Crystal record: LiGaS2 (P3m1)

The starting structure is that of ZnS (P6_3mc), with Zn replaced by equal parts of Li and Ga in one ordered arrangement.

Method
PBE: plane-wave DFT (VASP), gave the structure
SevenNet-l3i5: machine-learned potential, relaxed for itself

Computing times, on virtual CPUs of a shared server
Method | k-points | One run
PBE (VASP) | 10×10×2 | 4.6 min on 2 CPUs
MS2 (VASP) | 10×10×2 | 33 min on 2 CPUs
SevenNet-l3i5 | n/a | under 1 s on 1 CPU
One run is the wall time to compute the 12-atom cell from scratch, at fixed geometry with those k-points, plus any analysis of its bands, orbitals and charges, which differs between methods.

A machine-learned potential finds that this structure, once disturbed, distorts and gains at least 77 meV per atom. The formation energy's elemental references include the S8 molecule.

Structure
data_LiGaS2
_symmetry_space_group_name_H-M 'P3m1'
_symmetry_Int_Tables_number 156
_cell_length_a 3.911
_cell_length_b 3.911
_cell_length_c 19.391
_cell_angle_alpha 90
_cell_angle_beta 90
_cell_angle_gamma 120
loop_
_atom_site_label
_atom_site_fract_x
_atom_site_fract_y
_atom_site_fract_z
Li1 0.6667 0.3333 0.6592
Li2 0 0 0.5009
Li3 0 0 0.9848
S1 0.3333 0.6667 0.9592
S2 0.6667 0.3333 0.4548
S3 0.6667 0.3333 0.7968
S4 0.3333 0.6667 0.2899
S5 0 0 0.6208
S6 0 0 0.1274
Ga1 0.3333 0.6667 0.8458
Ga2 0.6667 0.3333 0.3454
Ga3 0.3333 0.6667 0.1651

Li has 4 S at 2.31 to 2.76 Å; Ga has 4 S at 2.12 to 2.50 Å.

Properties
Method | Formation energy (eV/atom) | Volume per atom (Å³) | Bulk modulus (GPa)
PBE | −0.711 | 21.41 | n/a
SevenNet-l3i5 | −0.725 | 22.12 | 20

It has no band gap in PBE.

Experiment
A sample of this composition has been made, with a cell that fits Pna21 (quoted by Vu et al., 2020).

Stability
At 0 K, SevenNet-l3i5 finds it unstable, with imaginary vibration in a supercell of 48 atoms (down to 58i cm⁻¹).